Relaxed structures: Ba2Nb5O9

In Ba2Nb5O9, one Nb atom in 10 (5-fold site) was replaced by Ag or Pb. All runs used one cell of 32 atoms, in which the atoms and the lattice relaxed.

Ag substituting for Nb (5-fold site) in Ba2Nb5O9 (P4/mmm), 1 in 10, relaxed in r2SCAN (VASP):
32
Lattice="-4.2277 -4.2277 0 4.2319 -4.2319 0.004 0.0037 4.224 12.1999" pbc="T T T"
O -2.208 -2.02 1.818
O 2.089 -2.089 1.907
Ba 0.044 -4.272 2.211
Ba 0.016 -0.016 2.211
O -0.135 -6.354 3.997
O -2.104 -4.363 3.988
O 2.126 -4.093 3.997
O 0.135 -2.124 3.988
Nb 2.114 -2.114 4.117
Ag -2.112 -2.116 4.386
O 0.003 -4.231 6.045
O 0.001 -0.001 6.042
Nb 2.118 -4.164 6.085
Nb 0.073 -2.116 6.08
Nb 4.164 -2.118 6.085
Nb 2.116 -0.074 6.08
Nb -2.12 -2.108 8.058
Nb 2.11 -2.11 8.081
O -0.018 -2.116 8.199
O -2.114 -0.009 8.199
O 2.116 0.017 8.199
O 0.009 2.114 8.199
Ba 0.031 -4.259 10.162
O -2.15 -2.078 10.2
O 2.075 -2.075 10.2
Ba 0.039 -0.039 10.16
O -0.05 -2.156 12.128
O 2.155 0.05 12.128
Nb -2.035 -2.193 12.181
O -2.074 0.02 12.151
Nb -2.023 2.023 12.196
O -0.02 2.074 12.151

Ag substituting for Nb (5-fold site) in Ba2Nb5O9 (P4/mmm), 1 in 10, relaxed in PBEsol (VASP):
32
Lattice="-4.1938 -4.1938 0 4.1959 -4.1959 0.0038 0.0044 4.1894 12.1228" pbc="T T T"
Nb -2.041 -2.153 0.001
O -2.176 -2.018 1.831
O 2.083 -2.083 1.91
Ba 0.037 -4.231 2.197
Ba 0.011 -0.011 2.196
O -0.126 -6.3 3.961
O -2.089 -4.319 3.952
O 2.106 -4.068 3.961
O 0.125 -2.105 3.952
Nb 2.096 -2.097 4.085
Ag -2.095 -2.099 4.36
O 0.002 -4.195 6.003
Nb 2.099 -4.139 6.041
Nb 0.061 -2.098 6.037
Nb 4.139 -2.099 6.041
Nb 2.098 -0.061 6.037
O 0.001 -0.001 6.001
Nb -2.101 -2.093 8.019
Nb 2.094 -2.094 8.037
O -0.014 -2.098 8.148
O -2.097 -0.009 8.148
O 2.098 0.014 8.148
O 0.008 2.097 8.148
Ba 0.022 -4.216 10.11
O -2.121 -2.073 10.129
O 2.072 -2.072 10.124
Ba 0.029 -0.03 10.109
Nb -2.045 -2.149 12.106
O -0.029 -2.129 12.051
O -2.066 0.002 12.073
O 2.129 0.029 12.051
O -0.002 2.066 12.073

Pb substituting for Nb (5-fold site) in Ba2Nb5O9 (P4/mmm), 1 in 10, relaxed in r2SCAN (VASP):
32
Lattice="-4.2672 -4.2672 -0.051 4.256 -4.256 0 0.0799 4.3359 12.4414" pbc="T T T"
O 2.124 -4.327 0.001
O -0.089 -2.114 0.001
O -2.469 -2.45 1.641
O 2.106 -2.132 1.935
Ba 0.016 -4.221 2.113
Ba 0.009 0.028 2.146
Pb -2.073 -2.055 4.027
O -0.12 -6.318 4.116
O -2.081 -4.358 4.116
O 2.173 -4.009 4.194
O 0.229 -2.064 4.194
Nb 2.182 -2.056 4.306
O 0.044 -4.194 6.221
O 0.05 0.068 6.247
Nb 2.175 -4.123 6.293
Nb 0.115 -2.063 6.293
Nb 4.247 -2.057 6.297
Nb 2.18 0.009 6.297
Nb -2.106 -2.088 8.238
Nb 2.167 -2.071 8.258
O 0.02 -2.073 8.4
O -2.091 0.039 8.4
O 2.171 0.064 8.4
O 0.045 2.189 8.4
Ba 0.075 -4.163 10.295
Ba 0.067 0.086 10.317
O -2.197 -2.178 10.394
O 2.14 -2.098 10.372
O -0.049 -2.029 12.233
O -2.047 -0.031 12.233
Nb 2.259 -1.978 12.319
Nb -2.004 -1.986 12.358

Pb substituting for Nb (5-fold site) in Ba2Nb5O9 (P4/mmm), 1 in 10, relaxed in PBEsol (VASP):
32
Lattice="-4.2334 -4.2334 -0.0526 4.2232 -4.2232 0 0.0817 4.3049 12.3465" pbc="T T T"
O 2.103 -4.275 0.012
O -0.07 -2.102 0.012
O -2.461 -2.443 1.651
O 2.106 -2.099 1.949
Ba 0.006 -4.199 2.077
Ba 0.001 0.019 2.111
Pb -2.051 -2.033 3.997
O -0.111 -6.266 4.077
O -2.061 -4.316 4.077
O 2.158 -3.978 4.151
O 0.227 -2.047 4.151
Nb 2.169 -2.036 4.253
O 0.046 -4.159 6.172
Nb 2.161 -4.099 6.237
Nb 0.106 -2.044 6.237
Nb 4.228 -2.039 6.241
Nb 2.166 0.023 6.241
O 0.052 0.07 6.198
Nb -2.088 -2.069 8.192
Nb 2.153 -2.052 8.204
O 0.024 -2.055 8.336
O -2.073 0.042 8.336
O 2.156 0.064 8.336
O 0.045 2.174 8.336
Ba 0.073 -4.132 10.225
Ba 0.064 0.083 10.246
O -2.172 -2.154 10.308
O 2.135 -2.07 10.281
O -0.027 -2.013 12.137
O -2.031 -0.009 12.137
Nb 2.223 -1.982 12.228
Nb -2.005 -1.987 12.271
